Relaxed structures: MgZn2O3

A uniaxial stress strained MgZn2O3 along [100]. Positive strain is tensile. Indices refer to the conventional cell of the ordered crystal (C2/m). On the cubic axes of the simpler crystal in which Mg and Zn aren't told apart, [100] is of the type <552>. The atoms and the rest of the lattice relaxed, so that the only stress is the imposed one.

MgZn2O3 (C2/m), relaxed in PBEsol (VASP):
{"group": "C2/m", "cell": {"a": 15.618, "b": 3.013, "c": 5.199, "beta": 109.37}, "sites": [["Mg", "4i", 0.1658, 0.5, 0.332], ["O", "4i", 0.0844, 0.5, 0.9189], ["O", "4i", 0.0848, 0, 0.415], ["O", "4i", 0.2487, 0, 0.256], ["Zn", "2a", 0, 0, 0], ["Zn", "2d", 0, 0.5, 0.5], ["Zn", "4i", 0.1681, 0, 0.8338]]}

MgZn2O3 (C2/m), -0.8% uniaxial strain along [100], relaxed in PBEsol (VASP):
{"group": "C2/m", "cell": {"a": 15.493, "b": 3.016, "c": 5.21, "beta": 109.08}, "sites": [["Mg", "4i", 0.1658, 0.5, 0.3321], ["O", "4i", 0.0845, 0, 0.4148], ["O", "4i", 0.0846, 0.5, 0.9199], ["O", "4i", 0.249, 0, 0.2566], ["Zn", "2a", 0, 0, 0], ["Zn", "2d", 0, 0.5, 0.5], ["Zn", "4i", 0.1681, 0, 0.8339]]}

MgZn2O3 (C2/m), +0.8% uniaxial strain along [100], relaxed in PBEsol (VASP):
{"group": "C2/m", "cell": {"a": 15.669, "b": 3.011, "c": 5.189, "beta": 108.91}, "sites": [["Mg", "4i", 0.1658, 0, 0.9997], ["O", "4i", 0.0841, 0, 0.2504], ["O", "4i", 0.0851, 0.5, 0.755], ["O", "4i", 0.2484, 0.5, 0.2415], ["Zn", "2b", 0, 0.5, 0], ["Zn", "2c", 0, 0, 0.5], ["Zn", "4i", 0.1681, 0.5, 0.5025]]}

MgZn2O3 (C2/m), +1.6% uniaxial strain along [100], relaxed in PBEsol (VASP):
{"group": "C2/m", "cell": {"a": 15.704, "b": 3.009, "c": 5.18, "beta": 108.3}, "sites": [["Mg", "4i", 0.1658, 0.5, 0.4999], ["O", "4i", 0.0838, 0.5, 0.7509], ["O", "4i", 0.0854, 0, 0.2557], ["O", "4i", 0.2481, 0, 0.7415], ["Zn", "2b", 0, 0.5, 0], ["Zn", "2c", 0, 0, 0.5], ["Zn", "4i", 0.1681, 0, 0.0026]]}

MgZn2O3 (C2/m), +1.6% uniaxial strain along [100], other dimensions held, relaxed in PBEsol (VASP):
{"group": "C2/m", "cell": {"a": 15.784, "b": 3.013, "c": 5.208, "beta": 108.78}, "sites": [["Mg", "4i", 0.1658, 0.5, 0.4998], ["O", "4i", 0.084, 0.5, 0.7504], ["O", "4i", 0.0851, 0, 0.255], ["O", "4i", 0.2484, 0, 0.7418], ["Zn", "2b", 0, 0.5, 0], ["Zn", "2c", 0, 0, 0.5], ["Zn", "4i", 0.1681, 0, 0.0025]]}
